Relaxed structures: MnCoP

Biaxial strain was applied to MnCoP in the (001) plane. Positive strain is tensile. The atoms and the rest of the lattice relaxed, so that the only stress is the imposed one.

MnCoP (Pnma), -0.75% biaxial strain in the (001) plane, spin-polarized, relaxed in PBE (VASP):
{"group": "Pnma", "cell": {"a": 5.835, "b": 3.422, "c": 6.706}, "sites": [["Co", "4c", 0.1425, 0.75, 0.9343], ["Mn", "4c", 0.0284, 0.75, 0.3327], ["P", "4c", 0.2346, 0.25, 0.1265]]}

MnCoP (Pnma), -1.5% biaxial strain in the (001) plane, spin-polarized, relaxed in PBE (VASP):
{"group": "Pnma", "cell": {"a": 5.791, "b": 3.396, "c": 6.743}, "sites": [["Co", "4c", 0.143, 0.75, 0.9339], ["Mn", "4c", 0.0288, 0.75, 0.3328], ["P", "4c", 0.2351, 0.25, 0.1269]]}

MnCoP (Pnma), -2.25% biaxial strain in the (001) plane, spin-polarized, relaxed in PBE (VASP):
{"group": "Pnma", "cell": {"a": 5.747, "b": 3.37, "c": 6.781}, "sites": [["Co", "4c", 0.1434, 0.75, 0.9333], ["Mn", "4c", 0.0291, 0.75, 0.333], ["P", "4c", 0.2356, 0.25, 0.1272]]}

MnCoP (Pnma), -2.25% biaxial strain in the (001) plane, other dimensions held, spin-polarized, relaxed in PBE (VASP):
{"group": "Pnma", "cell": {"a": 5.747, "b": 3.37, "c": 6.671}, "sites": [["Co", "4c", 0.1431, 0.75, 0.9344], ["Mn", "4c", 0.0287, 0.75, 0.3327], ["P", "4c", 0.2358, 0.25, 0.1271]]}
